Relaxed structures: Ge3Si

In Ge3Si, every Si atom was replaced by C or Sn. Each began in the structure of Ge3Si, and the atoms and the lattice relaxed within its symmetry.

Ge3C (P3m1), relaxed in PBEsol (GPAW):
{"group": "P3m1", "cell": {"a": 3.613, "c": 12.107}, "sites": [["C", "1a", 0, 0, 0.1106], ["C", "1c", "2/3", "1/3", 0.3242], ["Ge", "1a", 0, 0, 0.3698], ["Ge", "1a", 0, 0, 0.5726], ["Ge", "1a", 0, 0, 0.9463], ["Ge", "1b", "1/3", "2/3", 0.6594], ["Ge", "1b", "1/3", "2/3", 0.8589], ["Ge", "1c", "2/3", "1/3", 0.1582]]}

Ge3Sn (P3m1), relaxed in PBEsol (GPAW):
{"group": "P3m1", "cell": {"a": 4.168, "c": 13.672}, "sites": [["Ge", "1a", 0, 0, 0.4204], ["Ge", "1a", 0, 0, 0.5998], ["Ge", "1a", 0, 0, 0.8935], ["Ge", "1b", "1/3", "2/3", 0.6552], ["Ge", "1b", "1/3", "2/3", 0.8377], ["Ge", "1c", "2/3", "1/3", 0.157], ["Sn", "1a", 0, 0, 0.0865], ["Sn", "1c", "2/3", "1/3", 0.35]]}
